Relaxed structures: In2Al2PAs3

In In2Al2PAs3, one P atom in 4 was replaced by S, Sn or Te. All runs used one cell of 32 atoms, in which the atoms and the lattice relaxed.

In2Al2PAs3 (P-4m2), relaxed in r2SCAN+rVV10:
{"group": "P-4m2", "cell": {"a": 4.114, "c": 11.654}, "sites": [["Al", "2g", 0, 0.5, 0.6183], ["As", "1d", 0, 0, 0.5], ["As", "2f", 0.5, 0.5, 0.2656], ["In", "2g", 0, 0.5, 0.1279], ["P", "1a", 0, 0, 0]]}

S substituting for P in In2Al2PAs3 (P-4m2), 1 in 4, relaxed in r2SCAN:
{"group": "I-4m2", "cell": {"a": 8.277, "c": 23.412}, "sites": [["Al", "8i", 0, 0.25, 0.8087], ["Al", "8i", 0, 0.2504, 0.3087], ["As", "2c", 0, 0.5, 0.25], ["As", "2d", 0, 0.5, 0.75], ["As", "4e", 0, 0, 0.2499], ["As", "16j", 0.249, 0.2502, 0.6333], ["In", "8i", 0, 0.2488, 0.5641], ["In", "8i", 0, 0.2573, 0.0655], ["P", "2b", 0, 0, 0.5], ["P", "4f", 0, 0.5, 0.5009], ["S", "2a", 0, 0, 0]]}

S substituting for P in In2Al2PAs3 (P-4m2), 1 in 4, relaxed in PBEsol:
{"group": "I-4m2", "cell": {"a": 8.264, "c": 23.301}, "sites": [["Al", "8i", 0, 0.2498, 0.8087], ["Al", "8i", 0, 0.2507, 0.309], ["As", "2c", 0, 0.5, 0.25], ["As", "2d", 0, 0.5, 0.75], ["As", "4e", 0, 0, 0.2502], ["As", "16j", 0.2491, 0.2505, 0.6329], ["In", "8i", 0, 0.2486, 0.5639], ["In", "8i", 0, 0.2573, 0.0652], ["P", "2b", 0, 0, 0.5], ["P", "4f", 0, 0.5, 0.5011], ["S", "2a", 0, 0, 0]]}

S substituting for P in In2Al2PAs3 (P-4m2), 1 in 4, relaxed in r2SCAN+rVV10:
{"group": "I-4m2", "cell": {"a": 8.253, "c": 23.309}, "sites": [["Al", "8i", 0, 0.2499, 0.8087], ["Al", "8i", 0, 0.2506, 0.3089], ["As", "2c", 0, 0.5, 0.25], ["As", "2d", 0, 0.5, 0.75], ["As", "4e", 0, 0, 0.2501], ["As", "16j", 0.2491, 0.2504, 0.6332], ["In", "8i", 0, 0.2487, 0.5641], ["In", "8i", 0, 0.2573, 0.0654], ["P", "2b", 0, 0, 0.5], ["P", "4f", 0, 0.5, 0.501], ["S", "2a", 0, 0, 0]]}

Sn substituting for P in In2Al2PAs3 (P-4m2), 1 in 4, spin-polarized, relaxed in r2SCAN:
{"group": "I-4m2", "cell": {"a": 8.264, "c": 23.792}, "sites": [["Al", "8i", 0, 0.2447, 0.3061], ["Al", "8i", 0, 0.2528, 0.8099], ["As", "2c", 0, 0.5, 0.25], ["As", "2d", 0, 0.5, 0.75], ["As", "4e", 0, 0, 0.2461], ["As", "16j", 0.2435, 0.2456, 0.6349], ["In", "8i", 0, 0.2496, 0.5633], ["In", "8i", 0, 0.2622, 0.0706], ["P", "2b", 0, 0, 0.5], ["P", "4f", 0, 0.5, 0.0006], ["Sn", "2a", 0, 0, 0]]}

Sn substituting for P in In2Al2PAs3 (P-4m2), 1 in 4, spin-polarized, relaxed in PBEsol:
{"group": "I-4m2", "cell": {"a": 8.248, "c": 23.691}, "sites": [["Al", "8i", 0, 0.2442, 0.3061], ["Al", "8i", 0, 0.2531, 0.8103], ["As", "2c", 0, 0.5, 0.25], ["As", "2d", 0, 0.5, 0.75], ["As", "4e", 0, 0, 0.2456], ["As", "16j", 0.243, 0.2453, 0.6345], ["In", "8i", 0, 0.2497, 0.5629], ["In", "8i", 0, 0.2625, 0.0705], ["P", "2b", 0, 0, 0.5], ["P", "4f", 0, 0.5, 0.0006], ["Sn", "2a", 0, 0, 0]]}

Sn substituting for P in In2Al2PAs3 (P-4m2), 1 in 4, spin-polarized, relaxed in r2SCAN+rVV10:
{"group": "I-4m2", "cell": {"a": 8.236, "c": 23.717}, "sites": [["Al", "8i", 0, 0.2445, 0.3061], ["Al", "8i", 0, 0.253, 0.8101], ["As", "2c", 0, 0.5, 0.25], ["As", "2d", 0, 0.5, 0.75], ["As", "4e", 0, 0, 0.2459], ["As", "16j", 0.2432, 0.2455, 0.6348], ["In", "8i", 0, 0.2496, 0.5632], ["In", "8i", 0, 0.2622, 0.0707], ["P", "2b", 0, 0, 0.5], ["P", "4f", 0, 0.5, 0.0006], ["Sn", "2a", 0, 0, 0]]}

Te substituting for P in In2Al2PAs3 (P-4m2), 1 in 4, relaxed in r2SCAN:
{"group": "I-4m2", "cell": {"a": 8.335, "c": 23.563}, "sites": [["Al", "8i", 0, 0.2469, 0.3069], ["Al", "8i", 0, 0.2514, 0.8088], ["As", "2c", 0, 0.5, 0.25], ["As", "2d", 0, 0.5, 0.75], ["As", "4e", 0, 0, 0.2478], ["As", "16j", 0.2433, 0.2482, 0.6349], ["In", "8i", 0, 0.2481, 0.5633], ["In", "8i", 0, 0.2751, 0.0725], ["P", "2b", 0, 0, 0.5], ["P", "4f", 0, 0.5, 0.5003], ["Te", "2a", 0, 0, 0]]}

Te substituting for P in In2Al2PAs3 (P-4m2), 1 in 4, relaxed in PBEsol:
{"group": "I-4m2", "cell": {"a": 8.322, "c": 23.439}, "sites": [["Al", "8i", 0, 0.2469, 0.3069], ["Al", "8i", 0, 0.2514, 0.809], ["As", "2c", 0, 0.5, 0.25], ["As", "2d", 0, 0.5, 0.75], ["As", "4e", 0, 0, 0.2477], ["As", "16j", 0.2429, 0.2481, 0.6346], ["In", "8i", 0, 0.2481, 0.563], ["In", "8i", 0, 0.2749, 0.0723], ["P", "2b", 0, 0, 0.5], ["P", "4f", 0, 0.5, 0.5004], ["Te", "2a", 0, 0, 0]]}

Te substituting for P in In2Al2PAs3 (P-4m2), 1 in 4, relaxed in r2SCAN+rVV10:
{"group": "I-4m2", "cell": {"a": 8.307, "c": 23.473}, "sites": [["Al", "8i", 0, 0.2466, 0.3069], ["Al", "8i", 0, 0.2515, 0.8089], ["As", "2c", 0, 0.5, 0.25], ["As", "2d", 0, 0.5, 0.75], ["As", "4e", 0, 0, 0.2476], ["As", "16j", 0.2431, 0.2481, 0.6348], ["In", "8i", 0, 0.2481, 0.5632], ["In", "8i", 0, 0.275, 0.0725], ["P", "2b", 0, 0, 0.5], ["P", "4f", 0, 0.5, 0.5003], ["Te", "2a", 0, 0, 0]]}
